Crystal record: CoNi5Al (I4mm)

CoNi5Al was modelled from CoCu5Al (I4mm; itself made from Cu by substitution) by replacing Cu by Ni.

How was it computed?
VASP relaxed the cell in PBEsol, with PBE PAW potentials (Al, Co, Ni), a 500 eV cutoff, Gaussian smearing of 0.1 eV. That geometry also served for r2SCAN (VASP) and GAM (VASP). A copy was also relaxed with the machine-learned potential PET-OMat-S.

Computing times, on virtual CPUs of a shared Intel Xeon server
Method | k-points | One run
PBEsol (VASP) | 15×15×15 | not given
GAM (VASP) | 15×15×15 | not given
r2SCAN (VASP) | 15×15×15 | not given
PET-OMat-S | n/a | under 1 s on 1 CPU
PBEsol+DMFT (w2dynamics) | 14×14×14 | 27 min on 16 CPUs
One run is the wall time to compute the 7-atom cell from scratch, at fixed geometry with those k-points, plus any analysis of its bands, orbitals and charges, which differs between methods. DMFT's k-points and times are for primitive cells, which can have fewer atoms, and one run covers its bands and all the iterations of its loop.

GAM is a nonseparable gradient functional of the Minnesota family, made for molecules, including those with transition metals. The density of states is a broadened average over interpolated bands, and can be 20% or more from the value at the Fermi level itself. The spins were started parallel, and another order may lie lower.

Where are the atoms?
The crystal is tetragonal (I4mm). Its primitive cell in POSCAR format:
CoNi5Al
1.0
0 -2.5313 0
-2.5313 0 0
1.2657 -1.2657 -11.7615
Al Co Ni
1 1 5
Direct
0.7136 0.2864 0.5728
0.8586 0.1414 0.2827
0.0003 0.9997 0.9995
0.4285 0.5715 0.1431
0.2866 0.7134 0.4269
0.1423 0.8577 0.7154
0.5702 0.4298 0.8596

What is known of its stability?
At 0 K, PET-OMat-S finds no imaginary vibration at the zone centre.

What does the calculation predict?
Formation energy (eV/atom): PBEsol gives −0.142, PET-OMat-S gives −0.143
Spin moment per atom (μB): PBEsol gives 0.53, r2SCAN gives 0.64, GAM gives 0.59
Volume per atom (Å³): PBEsol gives 10.77, PET-OMat-S gives 11.15
Bulk modulus (GPa): PET-OMat-S gives 186
Density of states at E_F (states/eV per atom): PBEsol gives 1.25, r2SCAN gives 0.98, GAM gives 1.27

It has no band gap in PBEsol, and the states at the Fermi level are mainly Ni d. The force field EAM disagrees on the bulk modulus, giving 117 GPa. Dynamical mean-field theory (PBEsol+DMFT in w2dynamics; U = 7.3 eV and J = 0.88 eV on Co d; U = 8.5 eV and J = 0.93 eV on Ni d) describes the paramagnet at 600 K. Such results depend on U and J. The paramagnet is a metal whose quasiparticles are damped, so its mass enhancement is rough. It has a mass enhancement of 2.5 and unscreened d moments of up to 1.2 μB.